Relaxed structures: LaScNi2

In LaScNi2, every Sc atom was replaced by Ti, Zr or Hf. Each began in the structure of LaScNi2, and the atoms and the lattice relaxed within its symmetry.

LaScNi2 (Amm2), relaxed in PBEsol (our DFT code):
{"group": "Amm2", "cell": {"a": 4.258, "b": 3.539, "c": 9.912}, "sites": [["La", "2a", 0, 0, 0.0002], ["Ni", "2a", 0, 0, 0.7258], ["Ni", "2b", 0.5, 0, 0.5789], ["Sc", "2b", 0.5, 0, 0.2769]]}

LaScNi2 (Amm2), relaxed in GAM (VASP):
{"group": "Amm2", "cell": {"a": 4.495, "b": 3.492, "c": 10.401}, "sites": [["La", "2a", 0, 0, 0.9998], ["Ni", "2a", 0, 0, 0.7261], ["Ni", "2b", 0.5, 0, 0.5765], ["Sc", "2b", 0.5, 0, 0.2795]]}

LaScNi2 (Amm2), relaxed in HSE06 (our DFT code):
{"group": "Amm2", "cell": {"a": 4.373, "b": 3.571, "c": 9.977}, "sites": [["La", "2a", 0, 0, 0.0011], ["Ni", "2a", 0, 0, 0.7277], ["Ni", "2b", 0.5, 0, 0.5786], ["Sc", "2b", 0.5, 0, 0.2744]]}

LaTiNi2 (Amm2), unstable to distortion according to a learned potential, relaxed in PBEsol (our DFT code):
{"group": "Amm2", "cell": {"a": 4.169, "b": 3.307, "c": 10.138}, "sites": [["La", "2a", 0, 0, 0.9937], ["Ni", "2a", 0, 0, 0.7315], ["Ni", "2b", 0.5, 0, 0.5893], ["Ti", "2b", 0.5, 0, 0.2673]]}

LaTiNi2 (Amm2), unstable to distortion according to a learned potential, relaxed in GAM (VASP):
{"group": "Amm2", "cell": {"a": 4.405, "b": 3.264, "c": 10.322}, "sites": [["La", "2a", 0, 0, 0.9928], ["Ni", "2a", 0, 0, 0.7276], ["Ni", "2b", 0.5, 0, 0.5844], ["Ti", "2b", 0.5, 0, 0.277]]}

LaTiNi2 (Amm2), unstable to distortion according to a learned potential, relaxed in HSE06 (our DFT code):
{"group": "Amm2", "cell": {"a": 4.303, "b": 3.348, "c": 10.0}, "sites": [["La", "2a", 0, 0, 0.9947], ["Ni", "2a", 0, 0, 0.7322], ["Ni", "2b", 0.5, 0, 0.5892], ["Ti", "2b", 0.5, 0, 0.2657]]}

LaZrNi2 (Amm2), relaxed in PBEsol (our DFT code):
{"group": "Amm2", "cell": {"a": 4.23, "b": 3.444, "c": 10.248}, "sites": [["La", "2a", 0, 0, 0.0008], ["Ni", "2a", 0, 0, 0.7298], ["Ni", "2b", 0.5, 0, 0.5761], ["Zr", "2b", 0.5, 0, 0.2751]]}

LaZrNi2 (Amm2), relaxed in GAM (VASP):
{"group": "Amm2", "cell": {"a": 4.491, "b": 3.411, "c": 10.491}, "sites": [["La", "2a", 0, 0, 0.9988], ["Ni", "2a", 0, 0, 0.7261], ["Ni", "2b", 0.5, 0, 0.5767], ["Zr", "2b", 0.5, 0, 0.2802]]}

LaZrNi2 (Amm2), relaxed in HSE06 (our DFT code):
{"group": "Amm2", "cell": {"a": 4.332, "b": 3.46, "c": 10.317}, "sites": [["La", "2a", 0, 0, 0.0017], ["Ni", "2a", 0, 0, 0.7309], ["Ni", "2b", 0.5, 0, 0.5767], ["Zr", "2b", 0.5, 0, 0.2725]]}

LaHfNi2 (Amm2), relaxed in PBEsol (our DFT code):
{"group": "Amm2", "cell": {"a": 4.246, "b": 3.426, "c": 10.126}, "sites": [["Hf", "2b", 0.5, 0, 0.2748], ["La", "2a", 0, 0, 0.9999], ["Ni", "2a", 0, 0, 0.731], ["Ni", "2b", 0.5, 0, 0.5761]]}

LaHfNi2 (Amm2), relaxed in GAM (VASP):
{"group": "Amm2", "cell": {"a": 4.496, "b": 3.369, "c": 10.384}, "sites": [["Hf", "2b", 0.5, 0, 0.2799], ["La", "2a", 0, 0, 0.9983], ["Ni", "2a", 0, 0, 0.7276], ["Ni", "2b", 0.5, 0, 0.576]]}

LaHfNi2 (Amm2), relaxed in HSE06 (our DFT code):
{"group": "Amm2", "cell": {"a": 4.378, "b": 3.453, "c": 10.122}, "sites": [["Hf", "2b", 0.5, 0, 0.2728], ["La", "2a", 0, 0, 0.0006], ["Ni", "2a", 0, 0, 0.7317], ["Ni", "2b", 0.5, 0, 0.5767]]}

LaTiNi2 (Amm2), held on the lattice of LaScNi2, relaxed in r2SCAN (our DFT code):
{"group": "Amm2", "cell": {"a": 4.317, "b": 3.589, "c": 9.988}, "sites": [["La", "2a", 0, 0, 0.9926], ["Ni", "2a", 0, 0, 0.7288], ["Ni", "2b", 0.5, 0, 0.5996], ["Ti", "2b", 0.5, 0, 0.2608]]}

LaTiNi2 (Amm2), held on the lattice of LaScNi2, relaxed in PBEsol (our DFT code):
{"group": "Amm2", "cell": {"a": 4.258, "b": 3.539, "c": 9.912}, "sites": [["La", "2a", 0, 0, 0.9936], ["Ni", "2a", 0, 0, 0.7289], ["Ni", "2b", 0.5, 0, 0.5956], ["Ti", "2b", 0.5, 0, 0.2638]]}

LaTiNi2 (Amm2), held on the lattice of LaScNi2, relaxed in GAM (VASP):
{"group": "Amm2", "cell": {"a": 4.495, "b": 3.492, "c": 10.399}, "sites": [["La", "2a", 0, 0, 0.9945], ["Ni", "2a", 0, 0, 0.7268], ["Ni", "2b", 0.5, 0, 0.5869], ["Ti", "2b", 0.5, 0, 0.2736]]}

LaTiNi2 (Amm2), held on the lattice of LaScNi2, relaxed in HSE06 (our DFT code):
{"group": "Amm2", "cell": {"a": 4.372, "b": 3.572, "c": 9.977}, "sites": [["La", "2a", 0, 0, 0.994], ["Ni", "2a", 0, 0, 0.7298], ["Ni", "2b", 0.5, 0, 0.5992], ["Ti", "2b", 0.5, 0, 0.2588]]}
